Relaxed structures from a DFT study of N on O's site in PbTiO3 (P4mm)

They can include metastable forms and reference structures, such as a clean host or a free molecule. Learned potentials proposed many of the starting structures, and made any amorphous part.

A periodic cell (NO35Pb12Ti12, charge -1), relaxed in r2SCAN:
60
Lattice="7.6846 -3.8423 4.4826 3.8423 7.6846 -4.4826 -3.8423 7.6846 4.4826" pbc="T T T"
Pb 3.848 7.694 -4.376
O 3.839 5.759 -2.81
Ti 5.772 5.752 -2.35
O 1.921 1.921 -0.633
O 1.908 5.743 -0.609
O 5.765 5.776 -0.587
O 1.936 9.606 -0.598
Pb 0.007 3.822 0.117
Pb 3.814 3.833 0.119
Pb 7.69 3.847 0.094
Pb 0.003 7.68 0.1
Pb 3.895 7.746 0.067
Pb 7.618 7.745 0.064
Pb 0.002 11.537 0.089
Pb 3.892 11.47 0.071
O 1.912 -0.015 1.695
O 5.758 0.003 1.673
O -0.019 1.911 1.688
O 3.849 1.921 1.693
O 7.683 1.913 1.657
O 5.762 3.837 1.675
O 9.596 3.837 1.669
O 1.91 3.859 1.688
O 7.677 5.747 1.682
O 0.003 5.763 1.672
O 3.844 5.753 1.696
O 1.904 7.692 1.689
O 5.759 7.667 1.702
O -0.007 9.606 1.654
O 3.82 9.602 1.711
O 1.906 11.521 1.693
Ti 5.76 1.919 2.122
Ti 9.604 1.915 2.117
Ti 1.931 5.774 2.132
Ti 5.765 5.755 2.141
Ti 9.592 5.774 2.121
Ti 1.901 9.608 2.142
Ti 5.757 9.605 2.087
Ti 1.911 1.92 2.218
O 5.786 -1.929 3.901
O 5.758 1.919 3.883
O -1.916 5.783 3.898
O 1.92 5.752 3.894
O 5.787 5.776 3.899
O 1.899 9.609 3.903
O 5.768 9.606 3.86
N 1.92 1.922 4.009
Pb 3.764 3.766 4.536
Pb -0.031 7.691 4.602
Pb 3.842 7.679 4.568
O 5.761 7.686 6.128
O 5.767 0.004 6.18
O 3.859 1.917 6.182
O 5.771 3.835 6.159
O 1.918 3.859 6.186
O 0.002 5.767 6.184
O 3.832 5.776 6.155
Ti 5.772 1.922 6.62
Ti 5.744 5.746 6.574
Ti 1.922 5.771 6.623

A periodic cell (NO35Pb12Ti12, charge +1), relaxed in r2SCAN:
60
Lattice="7.6846 -3.8423 4.4826 3.8423 7.6846 -4.4826 -3.8423 7.6846 4.4826" pbc="T T T"
O 3.844 5.743 -2.735
Ti 5.765 5.721 -2.332
O 5.804 5.694 -0.576
O 1.964 9.631 -0.561
O 1.865 5.784 -0.527
O 1.902 1.856 -0.436
Pb 3.851 7.726 0.011
Pb 7.671 7.717 0.027
Pb 7.696 3.87 0.126
Pb 11.373 3.857 0.073
Pb 3.949 3.966 0.051
Pb -0.01 7.723 0.121
Pb 3.802 11.564 0.075
Pb -0.033 11.52 0.155
O -0.075 1.978 1.52
O 3.898 1.975 1.493
O 3.883 9.593 1.627
O 5.762 -0.002 1.685
O 7.689 1.922 1.713
Ti 1.907 2.072 1.665
O 9.62 3.849 1.726
O 5.771 3.878 1.67
O -0.03 5.809 1.716
O 3.847 5.765 1.714
O 7.697 5.757 1.731
O 1.882 7.716 1.725
O 5.782 7.708 1.677
O 1.949 11.522 1.67
O 1.895 3.914 1.753
O -0.015 9.619 1.772
O 1.916 0.061 2.053
Ti 5.746 1.956 2.088
Ti 1.944 5.829 2.146
Ti 5.782 5.803 2.149
Ti 1.966 9.601 2.134
Ti 9.587 1.937 2.202
Ti 9.598 5.809 2.156
Ti -1.916 9.613 2.246
Ti 5.774 9.604 2.189
N 1.924 0.989 3.197
O 5.744 -2.004 3.853
O 5.715 1.96 3.859
O 1.929 5.847 3.916
O 5.76 5.774 3.914
O 2.004 9.594 3.89
O 5.793 9.627 3.948
O -1.935 5.801 3.97
Pb 7.529 0.151 4.544
Pb 0.161 7.687 4.498
Pb 3.917 3.891 4.589
Pb 3.878 7.689 4.624
O 3.819 1.943 6.141
O 1.913 3.819 6.117
O -0.013 5.765 6.115
O 5.764 0.056 6.245
O 5.731 3.88 6.194
O 3.858 5.748 6.195
O 5.751 7.67 6.267
Ti 1.915 5.739 6.582
Ti 5.742 1.946 6.687

A periodic cell (NO35Pb12Ti12, charge +1, atomic moments summing to 1.5 μB), relaxed in r2SCAN:
60
Lattice="7.6846 -3.8423 4.4826 3.8423 7.6846 -4.4826 -3.8423 7.6846 4.4826" pbc="T T T"
Pb 3.795 7.648 -4.424
O 3.845 5.755 -2.833
Ti 5.754 5.775 -2.374
O 1.929 1.923 -0.556
O 1.96 5.803 -0.606
O 5.756 5.791 -0.618
O 1.954 9.603 -0.612
Pb 7.671 3.845 0.097
Pb 3.875 3.893 0.05
Pb -0.007 7.688 0.096
Pb 3.822 7.676 0.136
Pb 0.001 11.513 0.101
Pb 7.667 7.682 0.158
Pb 3.842 11.515 0.152
O 1.917 0.008 1.641
O 0.006 1.931 1.63
O 3.836 1.92 1.643
O 1.925 3.845 1.641
O 5.756 -0.004 1.685
O 7.678 1.923 1.702
O 9.608 3.85 1.659
O 5.753 3.852 1.675
O -0.003 5.764 1.669
O 3.839 5.772 1.66
O 7.675 5.774 1.691
O 1.927 7.682 1.685
O 5.75 7.677 1.735
O -0.002 9.592 1.697
O 3.837 9.599 1.722
O 1.924 11.522 1.678
Ti 1.929 1.928 1.866
Ti 5.758 1.927 2.12
Ti 9.604 1.927 2.114
Ti 1.913 5.757 2.126
Ti 9.611 5.757 2.116
Ti 5.749 5.75 2.166
Ti 1.918 9.601 2.157
Ti 5.755 9.596 2.177
O 5.737 -1.876 3.918
N 1.92 1.926 3.88
O 5.729 1.928 3.878
O -1.881 5.728 3.912
O 1.922 5.732 3.881
O 5.726 5.715 3.927
O 1.916 9.606 3.913
O 5.755 9.595 3.943
Pb 7.631 0.041 4.533
Pb 0.044 7.643 4.542
Pb 3.848 3.847 4.648
Pb 3.849 7.677 4.595
O 5.752 0.004 6.134
O -0.001 5.747 6.14
O 3.838 1.909 6.222
O 1.912 3.84 6.229
O 5.748 3.836 6.185
O 3.838 5.747 6.185
O 5.758 7.675 6.189
Ti 5.77 1.912 6.636
Ti 1.91 5.774 6.641
Ti 5.771 5.768 6.645

A periodic cell (NO35Pb12Ti12, charge +3), relaxed in r2SCAN:
60
Lattice="7.6846 -3.8423 4.4826 3.8423 7.6846 -4.4826 -3.8423 7.6846 4.4826" pbc="T T T"
O 3.894 5.82 -2.779
Ti 5.77 5.608 -2.361
O 5.781 5.679 -0.599
O 1.971 9.605 -0.577
O 1.955 5.851 -0.55
O 1.919 1.88 -0.441
Pb 11.335 3.814 -0.017
Pb 3.971 4.005 0.017
Pb 7.671 3.861 0.143
Pb -0.033 7.735 0.089
Pb 3.796 7.686 0.139
Pb -0.046 11.499 0.108
Pb 3.835 11.554 0.076
Pb 7.717 7.666 0.189
Ti 1.913 2.14 1.519
O 3.825 1.941 1.635
O 0.008 1.951 1.628
O 5.753 0.01 1.684
O 1.917 3.937 1.675
O 5.745 3.877 1.703
O 9.618 3.867 1.68
O -0.021 5.815 1.706
O 3.85 5.817 1.655
O 7.69 5.791 1.714
O 1.913 7.713 1.674
O 5.774 7.723 1.691
O 3.871 9.599 1.674
O 1.938 11.478 1.664
O 7.687 1.927 1.76
O -0.014 9.594 1.755
O 1.917 0.05 2.026
Ti 5.728 1.954 2.125
Ti 1.913 5.827 2.119
Ti 9.606 1.96 2.175
Ti 5.771 5.795 2.165
Ti 9.636 5.781 2.151
Ti 1.946 9.584 2.155
Ti 5.758 9.618 2.224
N 1.93 0.785 3.07
O 5.741 -1.911 3.9
O 5.726 1.923 3.892
O 1.908 5.846 3.889
O 5.75 5.775 3.928
O 1.949 9.572 3.917
O -1.911 5.778 3.963
O 5.799 9.635 3.989
Pb 0.197 7.657 4.442
Pb 7.504 0.196 4.483
Pb 3.893 3.907 4.626
Pb 3.877 7.711 4.641
O -0.037 5.8 6.125
O 5.765 0.042 6.187
O 3.812 1.946 6.192
O 1.901 3.848 6.185
O 5.721 3.882 6.204
O 3.855 5.772 6.217
O 5.797 7.691 6.265
Ti 1.908 5.78 6.621
Ti 5.746 1.961 6.686
Ti 5.773 5.785 6.708

A periodic cell (NO35Pb12Ti12, charge +3, atomic moments summing to 1.6 μB), relaxed in r2SCAN:
60
Lattice="7.6846 -3.8423 4.4826 3.8423 7.6846 -4.4826 -3.8423 7.6846 4.4826" pbc="T T T"
O 3.879 5.786 -2.781
Ti 5.777 5.613 -2.388
O 5.802 5.673 -0.625
O 1.985 9.608 -0.568
O 1.908 1.925 -0.463
O 1.94 5.829 -0.546
Pb 11.338 3.798 0.009
Pb 4.01 4.03 -0.005
Pb 7.682 3.868 0.15
Pb -0.035 7.73 0.086
Pb 3.767 7.665 0.146
Pb -0.042 11.505 0.101
Pb 3.847 11.541 0.076
Pb 7.744 7.64 0.209
Ti 1.912 2.197 1.422
O 0.022 1.961 1.606
O 3.813 1.964 1.584
O 5.74 0.011 1.688
O 1.903 3.947 1.672
O 5.749 3.88 1.692
O 9.634 3.862 1.7
O -0.026 5.813 1.705
O 3.848 5.791 1.691
O 1.902 7.716 1.693
O 5.779 7.708 1.73
O -0.014 9.603 1.747
O 3.875 9.595 1.679
O 1.945 11.482 1.66
O 7.677 1.924 1.76
O 7.698 5.77 1.753
O 1.931 0.06 2.058
Ti 5.713 1.961 2.11
Ti 1.913 5.841 2.13
Ti 9.598 1.95 2.179
Ti 5.769 5.794 2.197
Ti 9.648 5.779 2.16
Ti 1.948 9.59 2.156
Ti 5.763 9.609 2.233
N 1.944 0.835 3.081
O 5.74 -1.924 3.895
O 5.707 1.938 3.881
O 1.902 5.848 3.896
O 1.949 9.587 3.917
O -1.911 5.785 3.981
O 5.751 5.76 3.962
O 5.798 9.639 3.998
Pb 7.466 0.215 4.458
Pb 0.191 7.643 4.46
Pb 3.888 3.888 4.622
Pb 3.859 7.712 4.635
O -0.022 5.778 6.105
O 5.773 0.04 6.199
O 3.818 1.939 6.203
O 1.908 3.834 6.182
O 5.72 3.88 6.213
O 3.851 5.769 6.202
O 5.779 7.683 6.246
Ti 1.909 5.765 6.617
Ti 5.749 1.96 6.7
Ti 5.77 5.793 6.667

A periodic cell (NO35Pb12Ti12, atomic moments summing to 0.7 μB), relaxed in r2SCAN:
60
Lattice="7.6846 -3.8423 4.4826 3.8423 7.6846 -4.4826 -3.8423 7.6846 4.4826" pbc="T T T"
Pb 3.827 7.674 -4.405
O 3.843 5.76 -2.823
Ti 5.759 5.758 -2.363
O 1.921 1.928 -0.617
O 1.913 5.754 -0.608
O 5.771 5.77 -0.606
O 1.959 9.612 -0.621
Pb -0.011 3.837 0.068
Pb 3.83 3.85 0.082
Pb 7.673 3.849 0.083
Pb -0.008 7.679 0.089
Pb 3.836 7.705 0.078
Pb 7.661 7.708 0.131
Pb -0.008 11.528 0.078
Pb 3.843 11.499 0.128
O -0.015 1.922 1.635
O 3.842 1.919 1.648
O 1.918 0.001 1.686
O 5.746 -0.003 1.662
O 7.677 1.912 1.669
O 1.907 3.838 1.69
O 5.757 3.841 1.671
O 9.597 3.843 1.659
O 3.833 5.746 1.693
O -0.004 5.753 1.651
O 7.673 5.765 1.665
O 1.899 7.686 1.687
O 5.749 7.676 1.702
O -0.001 9.605 1.658
O 3.825 9.596 1.704
O 1.924 11.52 1.667
Ti 1.914 1.921 2.085
Ti 5.751 1.917 2.113
Ti 9.597 1.917 2.118
Ti 1.918 5.769 2.13
Ti 5.751 5.754 2.142
Ti 9.604 5.766 2.103
Ti 1.899 9.6 2.144
Ti 5.756 9.602 2.136
O 5.75 -1.898 3.899
O 5.718 1.914 3.874
O -1.889 5.745 3.893
O 1.9 5.746 3.886
O 5.773 5.757 3.899
O 1.898 9.611 3.901
O 5.763 9.6 3.899
N 1.914 1.92 3.96
Pb 3.825 3.812 4.566
Pb -0.003 7.673 4.559
Pb 3.841 7.676 4.571
O 5.746 0.004 6.126
O -0.004 5.752 6.143
O 5.761 7.686 6.138
O 3.845 1.917 6.187
O 1.91 3.847 6.192
O 5.77 3.835 6.168
O 3.831 5.771 6.17
Ti 5.777 1.918 6.618
Ti 1.917 5.772 6.622
Ti 5.753 5.759 6.592

A periodic cell (NO35Pb12Ti12, charge +2, atomic moments summing to 0.8 μB), relaxed in r2SCAN:
60
Lattice="7.6846 -3.8423 4.4826 3.8423 7.6846 -4.4826 -3.8423 7.6846 4.4826" pbc="T T T"
O 3.865 5.777 -2.757
Ti 5.767 5.665 -2.36
O 5.796 5.693 -0.598
O 1.964 9.627 -0.557
O 1.91 1.875 -0.459
O 1.9 5.809 -0.537
Pb 11.355 3.833 0.038
Pb 3.975 3.99 0.03
Pb 7.686 3.866 0.138
Pb -0.021 7.728 0.109
Pb 3.811 7.674 0.093
Pb 7.706 7.656 0.127
Pb -0.04 11.512 0.129
Pb 3.823 11.56 0.078
Ti 1.908 2.118 1.537
O -0.027 1.973 1.58
O 3.858 1.976 1.559
O 5.753 0.007 1.691
O 7.683 1.928 1.734
O 1.902 3.93 1.707
O 5.762 3.879 1.685
O 9.623 3.859 1.714
O -0.027 5.812 1.714
O 3.848 5.784 1.696
O 7.697 5.771 1.736
O 1.896 7.714 1.711
O 5.779 7.709 1.695
O 3.879 9.597 1.658
O 1.946 11.504 1.669
O -0.014 9.611 1.76
O 1.921 0.069 1.994
Ti 5.736 1.957 2.111
Ti 1.928 5.827 2.141
Ti 1.958 9.593 2.145
Ti 9.594 1.946 2.19
Ti 5.775 5.796 2.167
Ti 9.619 5.797 2.168
Ti 5.769 9.609 2.21
N 1.934 0.88 3.081
O 5.747 -1.96 3.88
O 5.727 1.949 3.879
O 1.914 5.844 3.911
O 5.754 5.77 3.932
O 1.972 9.593 3.905
O -1.924 5.792 3.971
O 5.794 9.634 3.972
Pb 7.51 0.185 4.511
Pb 0.174 7.665 4.479
Pb 3.902 3.894 4.609
Pb 3.871 7.699 4.633
O -0.021 5.781 6.116
O 5.768 0.048 6.223
O 3.816 1.944 6.173
O 1.907 3.831 6.155
O 5.725 3.879 6.196
O 3.853 5.76 6.198
O 5.768 7.682 6.255
Ti 1.915 5.757 6.604
Ti 5.743 1.952 6.691
Ti 5.771 5.78 6.699

A periodic cell (NO35Pb12Ti12, charge +5), relaxed in r2SCAN:
60
Lattice="7.6846 -3.8423 4.4826 3.8423 7.6846 -4.4826 -3.8423 7.6846 4.4826" pbc="T T T"
O 3.778 5.729 -2.671
Ti 5.789 5.729 -2.3
Ti 1.914 5.722 -2.155
O 1.842 9.582 -0.607
O 5.782 5.726 -0.539
O 1.896 1.801 -0.4
O 1.93 5.78 -0.331
Pb 3.293 11.392 -0.136
Pb 4.029 3.83 -0.006
Pb 7.72 3.768 0.084
Pb 7.689 7.598 0.053
Pb 3.846 7.658 0.087
Pb 0.078 7.779 0.142
Pb -0.129 11.463 0.207
Ti 1.911 1.855 1.482
O 1.961 3.796 1.612
O 7.683 5.758 1.619
O 3.901 9.697 1.597
O 1.907 -0.04 1.704
O 5.789 -0.037 1.671
O 3.841 1.848 1.652
O 7.728 1.852 1.725
O 5.766 3.808 1.719
O 3.875 5.743 1.667
O 1.992 7.667 1.745
O 5.769 7.695 1.693
O 1.868 11.495 1.715
O 0.001 1.933 1.752
O 9.575 3.778 1.787
Ti 1.915 5.648 1.753
O 0.012 5.726 1.769
O -0.011 9.566 1.822
Ti 5.799 1.894 2.063
Ti 5.8 5.745 2.091
Ti 9.582 5.681 2.083
Ti 5.763 9.501 2.114
Ti 1.946 9.556 2.214
O 5.793 1.869 3.853
O -2.017 5.74 3.898
O 5.812 5.735 3.877
O 5.755 9.608 3.866
O 5.736 -1.91 3.976
O 1.934 5.402 3.997
O 2.016 9.577 3.973
Pb 4.371 3.728 4.301
N 1.905 4.166 4.397
Pb 7.504 0.025 4.543
Pb 0.036 7.515 4.533
Pb 3.931 7.657 4.608
Pb 7.577 11.3 4.589
O 1.927 4.042 5.705
O 3.78 2.034 6.082
O 5.704 0.011 6.166
O 5.796 3.837 6.171
O 0.022 5.727 6.211
O 3.855 5.703 6.27
O 5.736 7.634 6.322
Ti 5.697 1.909 6.609
Ti 5.724 5.707 6.723
Ti 1.933 5.875 6.696

A periodic cell (NO35Pb12Ti12, charge +4, atomic moments summing to 0.8 μB), relaxed in r2SCAN:
60
Lattice="7.6846 -3.8423 4.4826 3.8423 7.6846 -4.4826 -3.8423 7.6846 4.4826" pbc="T T T"
O 3.906 5.824 -2.81
Ti 5.778 5.568 -2.396
N 5.762 8.424 -1.333
O 5.786 5.649 -0.629
O 2.016 5.885 -0.557
O 2.009 9.57 -0.591
O 1.92 1.924 -0.448
Pb 3.994 4.038 -0.016
Pb -0.031 7.739 0.067
Pb -0.051 11.499 0.081
Pb 3.854 11.543 0.067
Pb 7.665 3.864 0.151
Pb 3.784 7.688 0.194
Pb 7.729 7.668 0.262
Ti 1.921 2.193 1.437
O 0.043 1.939 1.643
O 3.856 5.831 1.639
O 1.929 7.713 1.642
O 1.943 11.454 1.643
O 5.745 0.015 1.677
O 3.787 1.917 1.659
O 1.924 3.946 1.669
O 5.729 3.874 1.716
O 9.626 3.871 1.661
O -0.018 5.818 1.696
O 7.688 5.792 1.722
O 5.777 7.719 1.721
O -0.011 9.579 1.742
O 3.875 9.586 1.666
O 7.681 1.925 1.794
O 1.91 0.04 2.127
Ti 5.705 1.949 2.131
Ti 1.902 5.835 2.108
Ti 9.665 5.764 2.137
Ti 9.61 1.97 2.166
Ti 5.769 5.786 2.192
Ti 1.929 9.579 2.154
Ti 5.752 9.626 2.243
O 5.724 -1.865 3.912
O 5.693 1.901 3.901
O 1.904 5.86 3.874
O 1.936 9.568 3.915
O -1.904 5.776 3.959
O 5.746 5.765 3.955
O 5.803 9.637 4.009
Pb 7.462 0.207 4.438
Pb 0.199 7.64 4.436
Pb 7.492 11.47 4.449
Pb 3.88 3.912 4.629
Pb 3.864 7.724 4.639
O -0.04 5.801 6.111
O 5.76 0.036 6.16
O 3.807 1.94 6.199
O 1.899 3.853 6.214
O 5.715 3.884 6.217
O 3.852 5.784 6.227
O 5.813 7.694 6.261
Ti 1.899 5.793 6.631
Ti 5.754 1.975 6.683
Ti 5.769 5.8 6.678

A periodic cell (NO35Pb12Ti12, charge -1), relaxed in r2SCAN:
60
Lattice="7.6846 -3.8423 4.4826 3.8423 7.6846 -4.4826 -3.8423 7.6846 4.4826" pbc="T T T"
Pb 3.925 7.68 -4.33
O 3.83 5.705 -2.789
Ti 5.765 5.795 -2.306
O 1.926 1.944 -0.619
O 1.919 5.763 -0.605
O 1.925 9.61 -0.606
O 5.778 5.748 -0.528
Pb 0.018 3.841 0.101
Pb 3.836 3.846 0.106
Pb 7.691 3.845 0.091
Pb 0.008 7.689 0.096
Pb 3.857 7.689 0.086
Pb 7.659 7.684 0.078
Pb 0.015 11.528 0.098
Pb 3.84 11.525 0.106
N 1.923 0.001 1.746
O 5.742 0.004 1.696
O 7.683 1.916 1.667
O -0.01 1.97 1.689
O 3.858 1.98 1.697
O 5.785 3.85 1.681
O 9.619 3.841 1.687
O 1.916 3.871 1.65
O -0.003 5.772 1.663
O 3.846 5.766 1.678
O 7.69 5.766 1.671
O 1.92 7.688 1.669
O 5.763 7.683 1.672
O -0.004 9.604 1.665
O 3.844 9.598 1.678
O 1.921 11.507 1.655
Ti 5.761 1.928 2.134
Ti 9.606 1.917 2.118
Ti 1.921 5.758 2.129
Ti 5.767 5.762 2.119
Ti 9.609 5.77 2.116
Ti 1.923 9.615 2.13
Ti 5.765 9.606 2.128
Ti 1.923 1.881 2.172
O 5.758 -1.909 3.899
O 5.77 1.937 3.893
O -1.913 5.749 3.867
O 1.938 5.734 3.888
O 5.766 5.767 3.88
O 1.945 9.635 3.889
O 5.751 9.582 3.886
O 1.93 1.939 3.951
Pb 3.818 3.839 4.573
Pb -0.08 7.683 4.638
Pb 3.815 7.689 4.574
O 5.754 0.009 6.146
O 5.756 3.846 6.146
O 3.833 5.763 6.146
O 5.74 7.679 6.138
O 3.841 1.916 6.156
O 1.929 3.837 6.172
O 0.016 5.709 6.179
Ti 5.76 1.917 6.588
Ti 1.917 5.763 6.625
Ti 5.757 5.765 6.586

A periodic cell (NO35Pb12Ti12, charge +1), relaxed in r2SCAN:
60
Lattice="7.6846 -3.8423 4.4826 3.8423 7.6846 -4.4826 -3.8423 7.6846 4.4826" pbc="T T T"
Pb 3.767 7.659 -4.329
O 3.811 5.677 -2.732
Ti 5.771 5.743 -2.349
O 5.81 5.729 -0.589
O 1.953 9.631 -0.568
O 1.885 5.814 -0.535
O 1.907 1.923 -0.445
Pb 3.971 3.985 0.031
Pb 7.705 3.869 0.123
Pb -0.016 7.729 0.128
Pb 3.798 7.682 0.078
Pb 7.715 7.671 0.1
Pb -0.025 11.513 0.148
Pb 3.829 11.544 0.11
O -0.046 2.028 1.579
O 3.885 2.031 1.551
Ti 1.912 2.067 1.56
O 1.95 11.5 1.634
O 5.74 0.011 1.728
O 7.677 1.935 1.716
O 1.908 3.929 1.683
O 5.787 3.901 1.669
O 9.637 3.858 1.74
O -0.029 5.817 1.721
O 3.854 5.795 1.683
O 7.703 5.789 1.717
O 1.906 7.718 1.702
O 5.787 7.72 1.661
O 3.886 9.597 1.667
N 1.926 0.037 1.812
O -0.026 9.623 1.769
Ti 5.746 1.976 2.112
Ti 1.925 5.818 2.147
Ti 5.775 5.809 2.148
Ti 1.961 9.613 2.148
Ti 9.586 1.935 2.188
Ti 9.614 5.805 2.156
Ti 5.781 9.605 2.233
O 1.928 0.851 3.009
O 5.731 -1.926 3.908
O 5.739 1.989 3.879
O 1.944 5.808 3.907
O 5.74 5.771 3.913
O 1.998 9.641 3.903
O -1.925 5.798 3.99
O 5.77 9.587 3.99
Pb 7.538 0.176 4.538
Pb 3.894 3.898 4.62
Pb 0.092 7.654 4.596
Pb 3.839 7.696 4.626
O 0.031 5.69 6.133
O 5.755 0.066 6.22
O 3.833 1.942 6.198
O 1.936 3.807 6.182
O 5.724 3.883 6.206
O 3.846 5.746 6.198
O 5.712 7.661 6.26
Ti 1.921 5.742 6.635
Ti 5.743 1.955 6.702
Ti 5.765 5.79 6.71

A periodic cell (NO35Pb12Ti12, charge +1, atomic moments summing to 1.5 μB), relaxed in r2SCAN:
60
Lattice="7.6846 -3.8423 4.4826 3.8423 7.6846 -4.4826 -3.8423 7.6846 4.4826" pbc="T T T"
O 3.866 5.77 -2.788
Ti 5.763 5.625 -2.328
O 1.925 1.955 -0.585
O 5.745 5.743 -0.572
O 1.928 5.763 -0.596
O 1.932 9.607 -0.602
Pb 7.694 3.84 0.11
Pb 11.446 3.837 0.064
Pb -0.006 3.867 0.068
Pb 3.834 3.862 0.092
Pb -0.025 7.692 0.067
Pb 3.836 7.692 0.099
Pb 7.699 7.69 0.113
Pb -0.017 11.506 0.06
Pb 3.826 11.51 0.088
O 1.91 7.691 1.645
N 1.927 -0.002 1.698
O 5.739 -0.002 1.691
O 0.025 1.906 1.694
O 3.822 1.914 1.719
O 7.685 1.919 1.681
O 5.746 3.839 1.685
O 9.627 3.838 1.652
O 1.911 3.906 1.685
O 7.692 5.739 1.668
O -0.003 5.778 1.666
O 3.837 5.779 1.703
O 5.782 7.689 1.675
O -0.006 9.591 1.67
O 3.841 9.594 1.714
O 1.913 11.465 1.675
Ti 5.765 1.932 2.141
Ti 9.612 1.912 2.132
Ti 1.907 5.813 2.138
Ti 5.76 5.769 2.13
Ti 9.611 5.768 2.123
Ti 1.905 9.566 2.148
Ti 5.773 9.615 2.12
Ti 1.919 2.059 2.157
O 5.823 -1.987 3.899
O 1.909 1.927 3.912
O 5.775 1.929 3.9
O -1.919 5.731 3.889
O 5.78 5.772 3.889
O 1.859 5.865 3.905
O 1.853 9.525 3.913
O 5.836 9.664 3.883
Pb 3.872 3.849 4.585
Pb 0.091 7.681 4.573
Pb 3.849 7.676 4.583
O 3.85 1.922 6.128
O 1.922 3.852 6.135
O 5.773 -0.009 6.15
O 5.747 3.847 6.173
O -0.014 5.759 6.206
O 3.84 5.782 6.15
O 5.778 7.694 6.154
Ti 5.771 1.921 6.617
Ti 1.935 5.747 6.617
Ti 5.773 5.768 6.627

A periodic cell (NO35Pb12Ti12, charge +3), relaxed in r2SCAN:
60
Lattice="7.6846 -3.8423 4.4826 3.8423 7.6846 -4.4826 -3.8423 7.6846 4.4826" pbc="T T T"
O 3.906 5.848 -2.75
Ti 5.775 5.608 -2.315
O 5.793 5.692 -0.554
O 1.975 9.613 -0.563
O 1.917 1.932 -0.472
O 1.941 5.847 -0.545
Pb 3.979 4.005 0.035
Pb -0.032 7.733 0.09
Pb -0.019 11.502 0.101
Pb 3.821 11.55 0.088
Pb 7.677 3.865 0.16
Pb 7.749 7.644 0.212
Pb 3.756 7.662 0.168
Ti 1.908 2.124 1.448
O 0.019 1.949 1.631
O 3.816 1.954 1.621
O 5.745 0.017 1.679
O 1.903 3.931 1.651
O 5.749 3.876 1.713
O 9.63 3.87 1.687
O -0.026 5.817 1.699
O 3.844 5.798 1.704
O 7.701 5.781 1.75
O 1.905 7.706 1.704
O 5.78 7.723 1.733
O -0.013 9.602 1.746
O 3.873 9.603 1.708
O 1.938 11.47 1.654
O 7.685 1.928 1.763
N 1.922 0.032 1.927
Ti 5.717 1.958 2.126
Ti 1.906 5.809 2.133
Ti 9.6 1.968 2.179
Ti 5.771 5.804 2.187
Ti 9.649 5.778 2.165
Ti 1.951 9.589 2.164
Ti 5.76 9.619 2.241
O 1.938 0.725 2.976
O 5.752 -1.906 3.903
O 5.728 1.939 3.894
O 1.882 5.826 3.903
O 1.941 9.592 3.927
O -1.898 5.777 3.956
O 5.756 5.776 3.954
O 5.805 9.644 4.006
Pb 0.204 7.643 4.425
Pb 7.493 11.49 4.45
Pb 7.51 0.211 4.473
Pb 3.887 3.905 4.625
Pb 3.871 7.722 4.638
O -0.038 5.814 6.149
O 5.774 0.037 6.196
O 3.814 1.958 6.211
O 1.901 3.857 6.197
O 5.721 3.892 6.206
O 3.857 5.786 6.205
O 5.808 7.709 6.244
Ti 1.915 5.784 6.625
Ti 5.747 1.962 6.682
Ti 5.783 5.802 6.668

A periodic cell (NO35Pb12Ti12, charge +3, atomic moments summing to 1.5 μB), relaxed in r2SCAN:
60
Lattice="7.6846 -3.8423 4.4826 3.8423 7.6846 -4.4826 -3.8423 7.6846 4.4826" pbc="T T T"
O 3.877 5.771 -2.788
Ti 5.778 5.587 -2.413
O 5.806 5.688 -0.65
O 1.932 5.826 -0.555
O 1.992 9.604 -0.568
O 1.91 1.969 -0.47
Pb 11.341 3.79 0.01
Pb 4.02 4.04 -0.005
Pb -0.032 7.73 0.093
Pb -0.039 11.494 0.09
Pb 3.855 11.518 0.075
Pb 7.686 3.878 0.15
Pb 7.75 7.629 0.216
Pb 3.753 7.658 0.15
Ti 1.911 2.219 1.401
O 0.029 1.967 1.603
O 3.812 1.986 1.581
O 1.947 11.458 1.641
O 5.731 0.016 1.698
O 5.753 3.893 1.69
O 9.646 3.863 1.699
O 1.898 3.963 1.674
O -0.026 5.82 1.713
O 3.847 5.792 1.714
O 1.901 7.712 1.704
O 5.784 7.706 1.748
O -0.018 9.607 1.748
O 3.875 9.591 1.709
O 7.675 1.932 1.754
O 7.703 5.768 1.765
N 1.937 0.066 2.056
Ti 5.709 1.972 2.102
Ti 9.594 1.95 2.168
Ti 1.911 5.845 2.152
Ti 5.769 5.801 2.217
Ti 9.654 5.782 2.162
Ti 1.95 9.583 2.168
Ti 5.766 9.607 2.25
O 1.946 0.85 3.045
O 5.743 -1.928 3.899
O 5.717 1.961 3.874
O 1.897 5.845 3.917
O 1.943 9.598 3.928
O -1.902 5.781 4.004
O 5.751 5.753 3.985
O 5.796 9.642 4.014
Pb 7.47 0.232 4.456
Pb 0.189 7.631 4.472
Pb 3.892 3.877 4.634
Pb 3.851 7.714 4.639
O -0.014 5.761 6.099
O 5.779 0.045 6.211
O 3.827 1.942 6.232
O 1.909 3.827 6.189
O 5.719 3.882 6.225
O 3.846 5.771 6.199
O 5.772 7.685 6.232
Ti 1.917 5.759 6.619
Ti 5.751 1.958 6.72
Ti 5.776 5.802 6.654
